Relaxed structures: Zr3SnTe8

One point defect at a time was put into Zr3SnTe8: Te interstitial; Ar interstitial. The perfect cell has 24 atoms. Its lattice was held, and the atoms relaxed.

A neutral Te interstitial in Zr3SnTe8 (P63mc), 24-atom cell, relaxed in r2SCAN:
25
Lattice="8.2378 0 0 -4.1189 7.1342 0 0 0 13.674" pbc="T T T"
Te 0.101 0.114 1.534
Te 4.248 0.203 1.535
Te -2.044 3.587 1.535
Te 2.273 3.607 1.488
Sn 0.111 4.792 3.07
Te 2.9 6.05 4.636
Te 3.862 2.141 5.092
Te -2.527 5.787 5.099
Te -0.163 2.343 5.263
Zr 5.954 0.918 6.724
Zr 1.778 1.075 6.785
Te 0.563 5.33 6.779
Zr 3.658 4.559 6.915
Te 5.956 3.404 8.376
Te 3.859 6.948 8.509
Te 3.857 0.092 8.674
Te 1.999 3.136 8.824
Sn 4.305 2.596 10.649
Te 6.513 1.162 11.78
Te 0.095 4.856 11.83
Te 4.251 5.145 11.813
Te 2.014 1.15 11.89
Zr 0.122 2.507 13.573
Zr -1.879 6.013 13.644
Zr 2.086 6.011 13.583

A neutral Te interstitial in Zr3SnTe8 (P63mc), 24-atom cell, relaxed in PBEsol:
25
Lattice="7.9685 0 0 -3.9843 6.9009 0 0 0 13.5227" pbc="T T T"
Zr -1.79 5.861 0.011
Te 2.327 3.496 1.501
Te 5.899 3.455 1.517
Te 4.146 0.322 1.567
Te 0.147 0.171 1.654
Sn 0.106 4.649 3.052
Te 2.689 5.871 4.533
Te 3.713 2.023 4.949
Te -2.386 5.528 5
Te -0.176 2.216 5.14
Zr 1.749 0.941 6.727
Zr 5.717 0.852 6.663
Te 0.452 5.023 6.689
Zr 3.512 4.367 6.759
Te 5.807 3.313 8.243
Te 3.695 6.653 8.457
Te 3.707 0.07 8.683
Te 1.819 3.05 8.703
Sn 4.172 2.502 10.506
Te 6.402 1.154 11.622
Te 1.895 1.128 11.704
Te 0.139 4.755 11.676
Te 4.155 5.048 11.661
Zr 0.144 2.484 13.486
Zr 2.056 5.863 13.474

A neutral Ar interstitial in Zr3SnTe8 (P63mc), 24-atom cell, relaxed in r2SCAN:
{"group": "P3m1", "cell": {"a": 8.238, "c": 13.674}, "sites": [["Ar", "1b", "1/3", "2/3", 0.4731], ["Sn", "1b", "1/3", "2/3", 0.226], ["Sn", "1c", "2/3", "1/3", 0.763], ["Te", "1a", 0, 0, 0.1153], ["Te", "1a", 0, 0, 0.6281], ["Te", "1b", "1/3", "2/3", 0.8683], ["Te", "1c", "2/3", "1/3", 0.375], ["Te", "3d", 0.1327, 0.2654, 0.3646], ["Te", "3d", 0.3078, 0.1539, 0.8717], ["Te", "3d", 0.5018, 0.0035, 0.63], ["Te", "3d", 0.5067, 0.0134, 0.1168], ["Zr", "3d", 0.1695, 0.3389, 0.9957], ["Zr", "3d", 0.34, 0.17, 0.507]]}

A neutral Ar interstitial in Zr3SnTe8 (P63mc), 24-atom cell, relaxed in PBEsol:
{"group": "P3m1", "cell": {"a": 7.969, "c": 13.523}, "sites": [["Ar", "1b", "1/3", "2/3", 0.4689], ["Sn", "1b", "1/3", "2/3", 0.227], ["Sn", "1c", "2/3", "1/3", 0.7603], ["Te", "1a", 0, 0, 0.1232], ["Te", "1a", 0, 0, 0.6321], ["Te", "1b", "1/3", "2/3", 0.8663], ["Te", "1c", "2/3", "1/3", 0.3698], ["Te", "3d", 0.0091, 0.5045, 0.6318], ["Te", "3d", 0.1334, 0.2668, 0.3605], ["Te", "3d", 0.2997, 0.1499, 0.8686], ["Te", "3d", 0.5147, 0.0294, 0.1188], ["Zr", "3d", 0.1702, 0.3403, 0.9996], ["Zr", "3d", 0.3411, 0.1705, 0.507]]}
